Relaxed structures: NaNbO3

A uniaxial stress strained NaNbO3 along [010]. Positive strain is tensile. The atoms and the rest of the lattice relaxed, so that the only stress is the imposed one.

NaNbO3 (Amm2), -1% uniaxial strain along [010], relaxed in PBEsol (ABINIT):
{"group": "Amm2", "cell": {"a": 3.917, "b": 5.539, "c": 5.675}, "sites": [["Na", "2b", 0.5, 0, 0.4808], ["Nb", "2a", 0, 0, 0.0056], ["O", "2b", 0.5, 0, 0.0445], ["O", "4d", 0, 0.2455, 0.2886]]}

NaNbO3 (Amm2), -2% uniaxial strain along [010], relaxed in PBEsol (ABINIT):
{"group": "Amm2", "cell": {"a": 3.923, "b": 5.483, "c": 5.7}, "sites": [["Na", "2b", 0.5, 0, 0.4796], ["Nb", "2a", 0, 0, 0.0065], ["O", "2b", 0.5, 0, 0.0437], ["O", "4d", 0, 0.2445, 0.2891]]}

NaNbO3 (Amm2), -3% uniaxial strain along [010], relaxed in PBEsol (ABINIT):
{"group": "Amm2", "cell": {"a": 3.929, "b": 5.427, "c": 5.727}, "sites": [["Na", "2b", 0.5, 0, 0.4782], ["Nb", "2a", 0, 0, 0.0073], ["O", "2b", 0.5, 0, 0.0432], ["O", "4d", 0, 0.2436, 0.2896]]}

NaNbO3 (Amm2), -3% uniaxial strain along [010], other dimensions held, relaxed in PBEsol (ABINIT):
{"group": "Amm2", "cell": {"a": 3.91, "b": 5.427, "c": 5.652}, "sites": [["Na", "2b", 0.5, 0, 0.483], ["Nb", "2a", 0, 0, 0.0079], ["O", "2b", 0.5, 0, 0.0422], ["O", "4d", 0, 0.2433, 0.2875]]}
